Relaxed structures from a DFT study of C on O's site in SnO2 (P42/mnm)

They can include metastable forms and reference structures, such as a clean host or a free molecule. Learned potentials proposed many of the starting structures, and made any amorphous part.

A periodic cell (CO47Sn24, charge -2), relaxed in r2SCAN:
72
Lattice="9.5187 0 0 0 9.5187 0 0 0 9.6027" pbc="T T T"
Sn 4.736 0.026 -0.001
O 3.926 0.948 1.641
Sn 2.356 2.339 1.564
Sn 7.145 2.371 1.602
O 0.943 3.904 1.633
O 5.724 3.859 1.61
O 3.86 5.721 1.609
O 8.586 5.689 1.589
Sn 2.372 7.144 1.601
Sn 7.154 7.149 1.597
O 5.694 8.584 1.589
O 8.495 0.857 1.657
O 0.851 8.487 1.657
Sn 4.788 0.003 3.204
O 1.441 1.44 3.247
O 6.217 1.476 3.223
O 3.289 3.292 3.181
O 8.074 3.316 3.201
Sn 4.745 4.746 3.194
Sn 0.01 4.779 3.2
O 1.485 6.209 3.221
O 6.205 6.206 3.196
O 8.046 8.049 3.224
O 3.319 8.074 3.198
Sn 9.511 9.511 3.204
O 3.846 0.925 4.798
O 8.571 0.908 4.801
Sn 2.373 2.371 4.799
Sn 7.158 2.394 4.8
O 0.928 3.847 4.8
O 5.685 3.839 4.797
O 3.838 5.681 4.8
O 8.585 5.681 4.795
Sn 7.12 7.118 4.798
Sn 2.397 7.157 4.797
O 0.912 8.572 4.797
O 5.686 8.585 4.802
Sn 4.779 0.008 6.397
O 1.438 1.443 6.352
O 6.206 1.486 6.377
O 3.296 3.286 6.417
O 8.079 3.314 6.4
Sn 4.747 4.744 6.403
Sn 0.004 4.787 6.394
O 1.474 6.22 6.374
O 6.205 6.206 6.402
O 8.053 8.041 6.373
O 3.319 8.07 6.396
Sn 9.513 9.511 6.394
O 8.482 0.844 7.94
O 0.864 8.5 7.942
O 3.899 0.935 7.966
Sn 2.341 2.355 8.033
Sn 7.145 2.37 7.996
O 0.958 3.933 7.955
O 5.726 3.861 7.987
O 3.857 5.719 7.988
O 8.584 5.69 8.009
Sn 2.372 7.142 7.995
Sn 7.152 7.152 8.001
O 5.693 8.587 8.008
Sn 0.013 0.013 9.6
C 1.428 1.445 9.6
O 6.209 1.469 9.6
O 8.079 3.289 9.598
O 3.381 3.372 9.6
Sn 0.029 4.733 9.599
Sn 4.783 4.78 9.6
O 1.467 6.211 9.6
O 6.224 6.225 9.6
O 3.293 8.075 9.601
O 8.078 8.073 9.6

A periodic cell (CO47Sn24), relaxed in r2SCAN:
72
Lattice="9.5187 0 0 0 9.5187 0 0 0 9.6027" pbc="T T T"
O 8.082 3.288 0
Sn 9.505 4.785 0
O 8.023 8.03 0
O 3.857 0.923 1.59
O 8.546 0.895 1.621
Sn 2.402 2.408 1.622
Sn 7.134 2.382 1.605
O 5.697 3.85 1.605
O 0.912 3.854 1.592
O 3.857 5.711 1.605
O 8.584 5.688 1.606
Sn 2.38 7.137 1.605
Sn 7.121 7.124 1.616
O 0.896 8.548 1.624
O 5.677 8.578 1.604
Sn 0.003 0.006 3.205
O 1.457 1.456 3.223
O 6.197 1.464 3.201
O 3.304 3.316 3.209
O 8.061 3.301 3.205
Sn 4.764 4.766 3.203
Sn 9.512 4.76 3.204
O 1.467 6.196 3.202
O 6.217 6.212 3.216
O 3.292 8.071 3.204
O 8.058 8.063 3.197
Sn 4.756 9.515 3.203
O 3.841 0.93 4.799
O 8.578 0.913 4.801
Sn 2.37 2.372 4.799
Sn 7.132 2.375 4.8
O 0.921 3.837 4.8
O 5.679 3.834 4.799
O 3.839 5.69 4.8
O 8.597 5.687 4.802
Sn 2.373 7.135 4.801
Sn 7.15 7.151 4.8
O 0.906 8.576 4.801
O 5.679 8.591 4.798
Sn 0.004 0.007 6.396
O 1.459 1.455 6.375
O 6.199 1.464 6.399
O 3.305 3.317 6.387
O 8.062 3.3 6.397
Sn 4.764 4.768 6.396
Sn 9.514 4.757 6.398
O 1.47 6.191 6.4
O 6.218 6.213 6.385
O 3.291 8.073 6.397
O 8.056 8.066 6.402
Sn 4.759 9.514 6.395
O 3.863 0.923 8.007
O 8.547 0.897 7.98
Sn 2.411 2.406 7.974
Sn 7.134 2.383 7.996
O 0.91 3.846 8.011
O 5.695 3.849 7.993
O 3.857 5.71 7.994
O 8.585 5.686 7.995
Sn 2.379 7.137 7.996
Sn 7.125 7.125 7.984
O 0.886 8.542 7.978
O 5.679 8.578 7.995
C 1.424 1.417 9.598
O 6.222 1.457 9.602
O 3.339 3.354 9.601
Sn 4.772 4.774 9.601
O 1.46 6.218 9.602
O 6.22 6.212 9.601
O 3.273 8.099 9.6
Sn 9.442 9.444 9.601
Sn 4.784 9.507 9.6

A periodic cell (CO47Sn24, atomic moments summing to 1.2 μB), relaxed in r2SCAN:
72
Lattice="9.5187 0 0 0 9.5187 0 0 0 9.6027" pbc="T T T"
O 8.025 8.033 -0.001
O 3.858 0.938 1.6
O 8.526 0.879 1.63
Sn 2.433 2.436 1.614
Sn 7.131 2.375 1.603
O 5.694 3.849 1.605
O 0.928 3.852 1.599
O 3.853 5.703 1.606
O 8.586 5.679 1.602
Sn 2.373 7.134 1.604
Sn 7.13 7.133 1.617
O 0.872 8.523 1.631
O 5.672 8.584 1.602
Sn 0.001 0.003 3.199
O 1.467 1.458 3.188
O 6.194 1.468 3.208
O 3.31 3.318 3.219
O 8.063 3.3 3.2
Sn 4.768 4.77 3.205
Sn 9.514 4.759 3.203
O 1.472 6.19 3.208
O 6.218 6.216 3.211
O 3.293 8.071 3.2
O 8.055 8.062 3.206
Sn 4.757 9.515 3.204
O 3.829 0.925 4.801
O 8.596 0.925 4.8
Sn 2.364 2.366 4.8
Sn 7.137 2.379 4.8
O 0.918 3.826 4.799
O 5.687 3.842 4.8
O 3.845 5.695 4.8
O 8.595 5.684 4.8
Sn 2.377 7.139 4.8
Sn 7.145 7.147 4.8
O 0.918 8.594 4.8
O 5.677 8.592 4.8
Sn 0.001 0.003 6.401
O 1.46 1.465 6.412
O 6.193 1.469 6.391
O 3.31 3.318 6.38
O 8.063 3.3 6.4
Sn 4.768 4.771 6.396
Sn 9.513 4.759 6.396
O 1.472 6.19 6.392
O 6.219 6.215 6.39
O 3.292 8.071 6.4
O 8.054 8.062 6.394
Sn 4.757 9.515 6.397
O 3.856 0.937 8.001
O 8.525 0.879 7.969
Sn 2.433 2.437 7.986
Sn 7.131 2.375 7.996
O 5.694 3.848 7.994
O 0.93 3.854 8
O 3.852 5.703 7.995
O 8.588 5.68 7.998
Sn 2.372 7.134 7.996
Sn 7.13 7.132 7.984
O 0.87 8.522 7.968
O 5.672 8.583 7.998
C 1.403 1.395 9.601
O 6.207 1.458 9.601
O 8.072 3.288 9.601
O 3.35 3.36 9.601
Sn 4.787 4.79 9.601
Sn 9.509 4.766 9.601
O 1.461 6.205 9.602
O 6.227 6.222 9.602
O 3.28 8.08 9.601
Sn 9.445 9.447 9.601
Sn 4.763 9.511 9.601

A periodic cell (CO47Sn24, charge +2), relaxed in r2SCAN:
72
Lattice="9.5187 0 0 0 9.5187 0 0 0 9.6027" pbc="T T T"
Sn 4.803 0 0.006
O 3.227 3.22 0.007
Sn 9.516 4.779 0.001
O 1.401 6.314 0.031
C 1.346 0.489 0.894
O 3.931 0.95 1.615
O 8.632 0.929 1.577
Sn 7.139 2.411 1.591
O 0.935 3.828 1.574
O 5.671 3.821 1.572
O 3.843 5.609 1.579
O 8.565 5.653 1.595
Sn 2.495 7.078 1.593
Sn 7.092 7.066 1.596
O 5.714 8.568 1.587
Sn 2.372 2.341 1.678
O 1.4 9.034 1.753
O 1.405 6.302 3.132
O 8.117 8.062 3.128
O 6.263 1.443 3.188
O 3.317 3.291 3.199
O 8.078 3.294 3.2
Sn 4.772 4.738 3.2
Sn 0.01 4.758 3.194
O 6.205 6.215 3.212
O 3.392 8.001 3.185
Sn 4.804 9.507 3.204
Sn 9.402 0.115 3.279
O 1.326 1.562 3.325
O 0.929 8.632 4.731
O 3.816 0.905 4.782
Sn 2.387 2.399 4.798
Sn 7.1 2.416 4.805
O 0.964 3.896 4.809
O 5.674 3.862 4.795
O 3.797 5.681 4.761
O 8.604 5.702 4.777
Sn 2.37 7.151 4.771
Sn 7.176 7.162 4.776
O 5.728 8.614 4.804
O 8.518 0.937 4.866
O 3.355 3.346 6.327
Sn 0.04 9.506 6.339
Sn 4.749 0.002 6.39
O 1.481 1.487 6.431
O 6.139 1.511 6.399
O 8.03 3.361 6.383
Sn 4.745 4.831 6.368
Sn 9.516 4.777 6.387
O 1.444 6.238 6.389
O 6.202 6.226 6.357
O 3.297 8.065 6.386
O 8.078 8.051 6.404
O 8.549 1.009 7.834
Sn 2.5 2.494 7.888
O 0.879 8.601 7.933
O 3.776 0.915 8.04
Sn 7.091 2.451 7.964
O 0.936 3.796 8.026
O 5.606 3.834 7.98
O 3.768 5.659 8.008
O 8.594 5.667 7.996
Sn 7.096 7.085 7.958
Sn 2.352 7.17 7.989
O 5.683 8.599 7.99
Sn 9.182 9.507 9.368
O 6.301 1.412 9.575
O 8.086 3.283 9.577
Sn 4.732 4.726 9.582
O 6.178 6.183 9.57
O 8.027 7.961 9.587
O 3.287 8.099 9.599

A periodic cell (CO47Sn24, charge +2, atomic moments summing to 1.4 μB), relaxed in r2SCAN:
72
Lattice="9.5187 0 0 0 9.5187 0 0 0 9.6027" pbc="T T T"
O 3.228 3.219 0.002
Sn 9.513 4.769 0.001
O 1.403 6.295 0.031
Sn 4.794 9.51 0.004
C 1.578 0.444 0.736
O 8.515 0.879 1.596
O 3.926 0.961 1.618
Sn 7.105 2.412 1.598
O 0.935 3.809 1.575
O 5.656 3.836 1.568
O 3.822 5.604 1.594
O 8.562 5.645 1.593
Sn 2.484 7.088 1.592
Sn 7.104 7.087 1.6
O 5.713 8.585 1.6
O 1.304 8.963 1.596
Sn 2.407 2.376 1.679
O 1.399 6.301 3.14
O 8.133 8.044 3.142
Sn 9.441 0.09 3.239
O 6.218 1.474 3.204
O 3.324 3.301 3.217
O 8.077 3.287 3.191
Sn 0.001 4.758 3.194
Sn 4.779 4.75 3.208
O 6.206 6.227 3.21
O 3.347 8.044 3.186
Sn 4.799 9.51 3.213
O 1.382 1.517 3.266
O 0.932 8.64 4.748
O 3.816 0.901 4.794
O 8.548 0.94 4.835
Sn 2.386 2.384 4.796
Sn 7.108 2.413 4.806
O 0.955 3.872 4.8
O 5.685 3.876 4.803
O 3.8 5.699 4.765
O 8.599 5.689 4.784
Sn 2.362 7.158 4.78
Sn 7.178 7.156 4.784
O 5.726 8.608 4.805
O 3.349 3.343 6.327
O 1.476 1.478 6.425
O 6.15 1.505 6.398
O 8.032 3.356 6.386
Sn 0.001 4.764 6.39
Sn 4.741 4.835 6.373
O 1.425 6.25 6.398
O 6.203 6.235 6.371
O 3.284 8.072 6.4
O 8.084 8.055 6.406
Sn 0.028 9.513 6.358
Sn 4.756 9.514 6.395
O 8.551 1.029 7.857
Sn 2.499 2.475 7.887
O 3.785 0.909 8.033
Sn 7.079 2.46 7.967
O 0.934 3.781 8.027
O 5.605 3.85 7.989
O 3.75 5.654 8.002
O 8.592 5.659 7.999
Sn 7.112 7.097 7.968
Sn 2.338 7.179 8.001
O 0.853 8.635 8.004
O 5.703 8.609 7.991
Sn 9.16 0.068 9.445
O 6.271 1.427 9.572
O 8.086 3.268 9.589
Sn 4.725 4.76 9.581
O 6.183 6.203 9.579
O 3.362 8.022 9.592
O 8.049 7.983 9.596

A periodic cell (CO47Sn24, charge +4), relaxed in r2SCAN:
72
Lattice="9.5187 0 0 0 9.5187 0 0 0 9.6027" pbc="T T T"
O 6.283 1.254 0
O 7.952 3.159 0.001
Sn 4.872 4.786 0
Sn 8.722 4.917 0.004
O 6.603 5.908 0.001
O 3.216 8.038 0
O 7.938 8.015 0
Sn 4.75 9.435 0.001
Sn 9.418 9.355 0
O 0.994 3.97 1.127
O 3.905 0.915 1.577
O 8.711 0.929 1.567
Sn 2.307 2.145 1.557
Sn 7.086 2.228 1.62
O 5.596 3.676 1.564
O 4.022 5.775 1.587
Sn 2.469 7.115 1.649
O 0.923 8.497 1.557
O 5.568 8.475 1.606
O 8.691 5.851 1.711
Sn 7.072 7.166 1.682
O 3.172 3.29 3.089
O 8.121 3.301 3.108
O 1.436 1.397 3.218
O 6.28 1.358 3.237
Sn 4.742 4.663 3.197
Sn 0.005 4.792 3.239
O 1.557 6.089 3.167
O 6.265 6.082 3.21
O 3.257 8.094 3.23
O 7.989 8.106 3.221
Sn 0.006 9.452 3.217
Sn 4.753 9.496 3.232
O 8.655 0.929 4.801
O 3.86 0.963 4.804
Sn 2.387 2.379 4.801
Sn 7.219 2.368 4.802
O 5.656 3.707 4.802
O 0.891 3.794 4.8
O 3.847 5.604 4.801
O 8.639 5.727 4.804
Sn 2.411 7.081 4.8
Sn 7.1 7.099 4.802
O 0.881 8.464 4.802
O 5.611 8.5 4.801
O 1.428 1.407 6.387
O 6.285 1.355 6.368
Sn 4.743 4.663 6.406
Sn 0.011 4.788 6.367
O 1.56 6.089 6.434
O 6.265 6.083 6.394
O 3.257 8.096 6.372
O 7.989 8.106 6.384
Sn 0.005 9.454 6.386
Sn 4.757 9.494 6.372
O 3.174 3.292 6.512
O 8.122 3.301 6.494
O 8.692 5.845 7.895
Sn 7.074 7.164 7.922
O 3.91 0.915 8.025
O 8.716 0.933 8.039
Sn 2.312 2.146 8.045
Sn 7.088 2.229 7.984
O 5.598 3.677 8.039
O 4.023 5.774 8.016
Sn 2.47 7.117 7.952
O 0.922 8.497 8.044
O 5.567 8.472 7.999
O 0.998 3.963 8.464
O 2.965 3.81 9.601
C 1.726 4.439 9.597
O 1.667 5.834 9.597

A periodic cell (CO47Sn24, charge -1, atomic moments summing to 0.5 μB), relaxed in r2SCAN:
72
Lattice="9.5187 0 0 0 9.5187 0 0 0 9.6027" pbc="T T T"
O 3.901 0.939 1.614
O 8.507 0.86 1.64
Sn 2.378 2.374 1.592
Sn 7.143 2.376 1.605
O 0.94 3.897 1.614
O 5.72 3.861 1.606
O 3.861 5.717 1.606
O 8.584 5.685 1.597
Sn 2.376 7.142 1.605
Sn 7.143 7.14 1.605
O 0.862 8.506 1.64
O 5.688 8.583 1.596
Sn 4.773 0.003 3.201
O 1.45 1.45 3.234
O 6.205 1.478 3.213
O 3.301 3.3 3.194
O 8.075 3.305 3.201
Sn 0.006 4.77 3.2
Sn 4.756 4.755 3.196
O 1.48 6.203 3.213
O 6.211 6.212 3.203
O 3.307 8.074 3.2
O 8.053 8.053 3.213
Sn -0.001 9.517 3.203
O 3.843 0.923 4.798
O 8.575 0.909 4.799
Sn 2.374 2.373 4.799
Sn 7.149 2.386 4.799
O 0.927 3.844 4.799
O 5.689 3.844 4.798
O 3.843 5.685 4.799
O 8.59 5.679 4.798
Sn 2.388 7.148 4.799
Sn 7.134 7.132 4.799
O 0.912 8.577 4.798
O 5.683 8.591 4.799
Sn 4.771 0.004 6.397
O 1.449 1.451 6.364
O 6.201 1.482 6.385
O 3.304 3.297 6.404
O 8.078 3.302 6.398
Sn 0.005 4.772 6.397
Sn 4.757 4.755 6.401
O 1.476 6.207 6.384
O 6.212 6.212 6.396
O 8.057 8.049 6.384
O 3.309 8.071 6.397
Sn 0 9.517 6.394
O 3.894 0.934 7.984
O 8.502 0.856 7.957
Sn 2.376 2.377 8.005
Sn 7.143 2.375 7.993
O 0.946 3.905 7.983
O 5.722 3.862 7.991
O 3.859 5.715 7.991
O 8.582 5.684 8.002
Sn 2.376 7.141 7.993
Sn 7.143 7.142 7.993
O 0.866 8.51 7.958
O 5.69 8.586 8.001
Sn 4.765 0.008 9.6
C 1.43 1.437 9.6
O 6.216 1.47 9.6
O 8.094 3.279 9.6
O 3.366 3.358 9.6
Sn 0.01 4.764 9.6
Sn 4.777 4.776 9.6
O 1.469 6.218 9.601
O 6.222 6.224 9.6
O 3.284 8.089 9.6
O 8.056 8.052 9.601
Sn 9.496 9.495 9.6

A periodic cell (CO47Sn24, charge +1, atomic moments summing to 0.6 μB), relaxed in r2SCAN:
72
Lattice="9.5187 0 0 0 9.5187 0 0 0 9.6027" pbc="T T T"
O 3.247 3.231 0.002
Sn 0.009 4.767 0.01
O 1.405 6.305 0.027
Sn 4.796 9.517 0.015
C 1.454 0.559 0.749
O 8.425 0.832 1.624
O 3.975 0.955 1.639
Sn 7.102 2.402 1.604
O 0.952 3.834 1.583
O 5.67 3.854 1.566
O 3.808 5.641 1.589
O 8.56 5.64 1.592
Sn 7.119 7.093 1.594
Sn 2.456 7.153 1.591
O 5.729 8.579 1.598
Sn 2.373 2.306 1.66
O 1.335 9.002 1.675
O 1.398 6.315 3.139
O 8.145 8.017 3.15
Sn 9.457 0.079 3.214
O 6.194 1.503 3.224
O 3.318 3.279 3.194
O 8.084 3.292 3.193
Sn 4.755 4.748 3.195
Sn 0.019 4.755 3.192
O 6.196 6.223 3.201
O 3.4 8.008 3.205
Sn 4.81 9.508 3.217
O 1.335 1.56 3.324
O 0.946 8.635 4.741
O 3.806 0.887 4.801
O 8.527 0.913 4.821
Sn 2.394 2.389 4.803
Sn 7.116 2.415 4.803
O 0.975 3.892 4.81
O 5.692 3.887 4.795
O 3.788 5.674 4.769
O 8.597 5.67 4.784
Sn 7.175 7.139 4.773
Sn 2.371 7.156 4.778
O 5.745 8.617 4.809
O 3.361 3.328 6.343
Sn 0.02 9.502 6.334
O 1.463 1.487 6.437
O 6.126 1.533 6.393
O 8.046 3.345 6.388
Sn 0.009 4.764 6.392
Sn 4.747 4.827 6.374
O 1.444 6.23 6.389
O 6.199 6.237 6.373
O 8.083 8.029 6.385
O 3.311 8.056 6.393
Sn 4.764 9.514 6.396
O 8.485 0.968 7.824
Sn 2.499 2.461 7.907
O 0.847 8.585 7.929
O 3.787 0.899 8.03
Sn 7.082 2.453 7.97
O 0.941 3.781 8.032
O 5.627 3.869 7.993
O 8.594 5.648 8.001
O 3.755 5.661 7.996
Sn 7.126 7.104 7.968
Sn 2.336 7.183 7.993
O 5.714 8.618 7.995
Sn 9.204 0.079 9.424
O 6.24 1.46 9.568
O 8.108 3.248 9.591
Sn 4.715 4.77 9.587
O 6.186 6.21 9.574
O 3.356 8.043 9.58
O 8.071 7.987 9.585

A periodic cell (CO47Sn24, charge +3, atomic moments summing to 0.8 μB), relaxed in r2SCAN:
72
Lattice="9.5187 0 0 0 9.5187 0 0 0 9.6027" pbc="T T T"
O 1.401 6.301 0.04
O 3.294 8.079 0.012
C 1.442 0.427 0.866
O 8.652 0.933 1.559
O 3.894 0.954 1.596
Sn 7.129 2.419 1.59
O 0.939 3.801 1.566
O 5.653 3.803 1.574
O 3.849 5.554 1.588
O 8.563 5.639 1.597
Sn 2.526 7.008 1.595
Sn 7.092 7.063 1.606
O 5.699 8.568 1.59
O 1.363 8.985 1.63
Sn 2.455 2.434 1.698
O 1.405 6.29 3.132
O 8.116 8.079 3.128
O 6.271 1.428 3.183
O 1.385 1.511 3.24
O 3.342 3.311 3.244
O 8.088 3.269 3.195
Sn 4.802 4.749 3.22
Sn -0.001 4.754 3.196
O 6.216 6.223 3.219
O 3.337 8.037 3.162
Sn 4.798 9.503 3.203
Sn 9.373 0.14 3.303
O 0.918 8.647 4.731
O 3.822 0.906 4.775
Sn 2.379 2.378 4.794
Sn 7.092 2.42 4.811
O 0.953 3.87 4.798
O 5.679 3.87 4.808
O 3.804 5.712 4.757
O 8.609 5.71 4.776
Sn 2.357 7.161 4.773
Sn 7.183 7.169 4.789
O 5.716 8.603 4.802
O 8.539 0.967 4.891
O 3.346 3.353 6.312
O 1.492 1.466 6.418
O 6.146 1.499 6.402
O 8.019 3.378 6.377
Sn 4.727 4.846 6.367
Sn 9.515 4.773 6.384
O 6.202 6.227 6.358
O 1.418 6.266 6.398
O 3.259 8.091 6.398
O 8.086 8.064 6.424
Sn 0.052 9.502 6.367
Sn 4.746 9.518 6.389
O 8.592 1.079 7.833
Sn 2.501 2.492 7.869
O 3.779 0.915 8.044
Sn 7.083 2.472 7.952
O 0.936 3.79 8.022
O 5.592 3.833 7.972
O 3.76 5.664 8.014
O 8.594 5.666 7.997
Sn 7.09 7.07 7.96
Sn 2.34 7.176 8.003
O 5.684 8.589 7.986
O 0.867 8.665 8.04
Sn 9.064 0.031 9.386
O 6.343 1.374 9.57
O 3.23 3.214 9.596
O 8.071 3.289 9.579
Sn 4.748 4.727 9.571
Sn 9.51 4.772 9.597
O 6.177 6.183 9.582
O 8.023 7.943 9.599
Sn 4.806 9.506 9.598

A periodic cell (CO47Sn24, charge +6), relaxed in r2SCAN:
72
Lattice="9.5187 0 0 0 9.5187 0 0 0 9.6027" pbc="T T T"
O 3.288 3.253 0.05
O 8.039 3.411 0.021
Sn 0.003 4.819 0.021
Sn 4.779 4.8 0.029
O 6.263 6.232 0.025
O 1.547 6.26 0.025
O 7.761 8.243 0.039
O 3.238 8.622 0.03
Sn 5.944 9.259 0.008
Sn 9.45 9.441 0.035
O 1.949 1.021 0.053
O 6.135 1.639 0.051
O 8.643 1.008 1.567
O 0.826 3.817 1.593
O 5.667 3.889 1.628
O 8.704 5.742 1.631
O 3.85 5.765 1.602
O 0.822 8.514 1.6
Sn 7.19 2.526 1.658
Sn 2.343 2.613 1.698
Sn 7.153 6.976 1.72
Sn 2.322 7.118 1.692
O 5.541 8.444 1.707
O 1.612 1.364 3.101
O 6.166 1.419 3.133
Sn 9.499 0.02 3.218
O 3.386 3.269 3.232
Sn 4.773 4.802 3.247
O 1.49 6.169 3.249
O 8 8.125 3.193
O 3.241 8.194 3.175
O 8.046 3.329 3.275
Sn 0.003 4.752 3.266
O 6.257 6.182 3.3
Sn 4.866 9.399 3.359
O 3.886 0.892 4.85
O 8.592 0.962 4.819
Sn 2.408 2.313 4.809
Sn 7.074 2.354 4.835
O 0.945 3.744 4.795
O 5.645 3.792 4.816
O 8.664 5.707 4.826
O 3.858 5.761 4.815
Sn 7.243 7.145 4.844
Sn 2.364 7.177 4.812
O 0.91 8.633 4.822
O 5.72 8.509 4.9
O 1.467 6.136 6.346
Sn 9.513 0.042 6.434
O 3.376 3.305 6.357
O 8.051 3.315 6.394
Sn 0.012 4.706 6.372
Sn 4.782 4.798 6.388
O 6.297 6.132 6.367
Sn 4.777 9.45 6.417
O 6.171 1.421 6.535
O 1.523 1.454 6.488
O 3.234 8.118 6.467
O 8.073 8.094 6.477
Sn 2.416 2.614 7.92
Sn 2.287 7.025 7.916
Sn 7.177 6.966 7.937
O 5.606 8.389 7.931
Sn 7.174 2.514 8.007
O 5.64 3.865 8.029
O 3.831 5.712 8.039
O 8.734 5.74 8.012
O 8.618 0.979 8.103
O 0.881 3.826 8.064
O 0.921 8.58 8.067
O 3.637 0.819 8.248
C 2.935 0.25 9.181

A periodic cell (CO47Sn24, charge +5, atomic moments summing to 0.7 μB), relaxed in r2SCAN:
72
Lattice="9.5187 0 0 0 9.5187 0 0 0 9.6027" pbc="T T T"
O 6.159 1.63 0.043
O 3.298 3.268 0.028
O 8.054 3.403 0.026
Sn 0.033 4.794 0.038
Sn 4.779 4.792 0.03
O 6.272 6.214 0.021
O 1.557 6.253 0.025
O 7.736 8.256 0.032
O 3.233 8.611 0.005
Sn 5.87 9.255 0.027
Sn 9.437 9.436 0.034
O 8.645 1.004 1.569
O 0.905 3.787 1.599
O 5.661 3.879 1.633
O 8.718 5.729 1.629
O 3.859 5.773 1.603
O 0.823 8.515 1.595
Sn 2.442 2.527 1.723
Sn 7.193 2.52 1.661
Sn 7.163 6.973 1.712
Sn 2.318 7.111 1.696
O 5.559 8.402 1.726
O 6.197 1.441 3.145
Sn 9.5 0.022 3.224
O 1.564 1.377 3.164
O 8.023 8.112 3.186
O 3.21 8.183 3.18
O 3.361 3.319 3.289
O 8.063 3.331 3.272
Sn 0.027 4.733 3.262
Sn 4.771 4.804 3.253
O 1.493 6.158 3.255
O 6.28 6.154 3.292
Sn 4.776 9.497 3.283
O 8.586 0.957 4.831
Sn 2.388 2.328 4.833
Sn 7.082 2.358 4.834
O 0.929 3.754 4.824
O 5.654 3.8 4.825
O 8.659 5.719 4.817
O 3.871 5.777 4.825
Sn 2.364 7.177 4.816
Sn 7.219 7.163 4.827
O 5.69 8.541 4.813
O 0.899 8.619 4.833
O 3.866 0.915 4.874
Sn 9.51 0.037 6.435
O 3.367 3.323 6.372
O 8.047 3.321 6.399
Sn 9.512 4.726 6.378
Sn 4.786 4.8 6.392
O 1.468 6.136 6.353
O 6.292 6.15 6.364
Sn 4.794 9.439 6.383
O 6.18 1.419 6.529
O 1.514 1.452 6.505
O 3.236 8.121 6.466
O 8.051 8.103 6.466
Sn 2.413 2.612 7.931
Sn 2.294 7.03 7.917
Sn 7.177 6.976 7.941
O 5.61 8.393 7.92
Sn 7.179 2.505 8.011
O 5.658 3.87 8.025
O 3.845 5.726 8.041
O 8.732 5.74 8.034
O 8.629 0.984 8.098
O 0.879 3.832 8.054
O 0.889 8.547 8.06
O 3.658 0.815 8.244
C 2.929 0.241 9.15
O 1.923 1 9.59

A periodic cell (CO47Sn24, charge +4), relaxed in r2SCAN:
72
Lattice="9.5187 0 0 0 9.5187 0 0 0 9.6027" pbc="T T T"
O 6.367 1.392 0.022
O 8.094 3.354 0.009
O 6.299 6.137 0.03
O 7.961 7.966 0.034
Sn 4.928 9.47 0.029
Sn 9.497 4.832 0.063
Sn 9.223 9.424 0.097
O 3.875 1.021 1.539
O 8.668 1.036 1.648
Sn 7.137 2.435 1.631
O 5.53 3.739 1.572
O 0.955 3.779 1.553
O 3.824 5.684 1.569
Sn 2.39 7.184 1.604
O 0.902 8.644 1.564
Sn 2.334 2.317 1.707
O 8.643 5.71 1.656
Sn 7.083 7.058 1.674
O 5.648 8.546 1.663
Sn 4.746 0.056 3.232
O 6.231 1.462 3.209
O 8.038 3.372 3.225
Sn 4.691 4.733 3.223
Sn 0.051 4.754 3.217
O 1.507 6.207 3.196
O 8.023 8.086 3.18
O 3.263 8.15 3.21
Sn 9.504 9.488 3.229
O 1.472 1.379 3.272
O 3.215 3.3 3.267
O 6.201 6.133 3.252
O 8.61 0.971 4.796
Sn 7.13 2.402 4.821
O 8.643 5.746 4.759
Sn 2.382 7.172 4.815
Sn 7.155 7.167 4.787
O 0.873 8.564 4.83
O 5.665 8.58 4.798
O 3.886 1.035 4.893
Sn 2.311 2.315 4.894
O 5.554 3.743 4.855
O 0.941 3.812 4.853
O 3.816 5.681 4.853
Sn 9.479 4.838 6.342
Sn 9.432 0.004 6.374
O 6.315 1.41 6.444
O 8.099 3.337 6.426
Sn 4.838 4.834 6.413
O 1.475 6.222 6.444
O 6.33 6.165 6.372
O 8.068 8.048 6.449
O 3.257 8.163 6.427
Sn 4.841 9.497 6.412
O 1.487 1.373 6.52
O 3.049 3.583 6.814
Sn 7.16 2.42 8.018
C 2.453 3.722 7.957
O 5.665 3.828 8.008
O 1.156 3.872 7.984
O 8.672 5.663 8.014
O 3.986 5.841 8.007
Sn 2.429 7.144 8.007
Sn 7.133 7.06 8
O 5.71 8.514 8.008
O 4 0.946 8.05
O 8.694 0.991 8.063
O 0.992 8.726 8.088
Sn 2.071 1.036 8.47
O 3.056 3.572 9.096
Sn 4.811 4.814 9.595
O 1.492 6.218 9.59
O 3.237 8.233 9.589

A periodic cell (CO47Sn24, charge +2), relaxed in r2SCAN:
72
Lattice="9.5187 0 0 0 9.5187 0 0 0 9.6027" pbc="T T T"
Sn 4.82 0.122 0.01
O 1.5 6.291 0.02
O 2.777 8.708 0.167
C 1.734 0.047 0.675
O 8.657 0.974 1.524
O 0.906 3.751 1.533
O 3.898 5.731 1.537
O 5.575 8.484 1.529
Sn 2.365 2.205 1.595
Sn 7.149 2.41 1.576
O 5.64 3.805 1.56
O 8.658 5.727 1.575
Sn 7.094 7.076 1.57
O 4.12 1.104 1.657
Sn 2.417 7.056 1.678
O 1.204 8.755 1.762
O 3.245 3.332 3.127
O 8.03 8.109 3.115
Sn 9.432 0.079 3.197
O 6.333 1.38 3.179
O 8.025 3.34 3.175
Sn 0.011 4.717 3.17
Sn 4.745 4.735 3.177
O 1.458 6.185 3.2
O 6.23 6.177 3.184
O 3.353 8.052 3.205
Sn 4.825 9.495 3.207
O 1.423 1.454 3.264
Sn 2.399 2.401 4.749
O 3.85 5.745 4.75
O 0.864 8.575 4.73
O 3.874 0.953 4.78
O 8.591 1.001 4.793
Sn 7.097 2.408 4.782
O 0.889 3.801 4.787
O 5.63 3.824 4.779
O 8.629 5.724 4.754
Sn 7.165 7.148 4.759
Sn 2.367 7.171 4.783
O 5.668 8.558 4.812
Sn -0.001 0.026 6.305
O 3.297 3.429 6.29
O 1.494 6.141 6.343
Sn 4.748 0.006 6.393
O 1.534 1.445 6.401
O 6.216 1.446 6.398
O 7.988 3.392 6.361
Sn 9.497 4.764 6.358
Sn 4.747 4.857 6.357
O 6.25 6.197 6.368
O 3.229 8.122 6.415
O 7.971 8.145 6.377
Sn 2.496 2.521 7.846
O 0.737 8.46 7.828
O 8.65 1.072 7.877
Sn 7.116 2.462 7.948
Sn 2.254 7.145 7.928
O 3.839 1.001 8.011
O 0.901 3.779 7.996
O 5.559 3.806 7.952
O 8.664 5.736 7.977
O 3.81 5.78 8.028
Sn 7.114 7.125 7.959
O 5.539 8.528 8.043
Sn 9.314 0.002 9.406
O 6.348 1.425 9.546
O 6.252 6.134 9.548
O 3.202 3.254 9.578
O 8.024 3.367 9.561
Sn 4.74 4.733 9.568
Sn 0.007 4.769 9.583
O 7.982 8.068 9.58
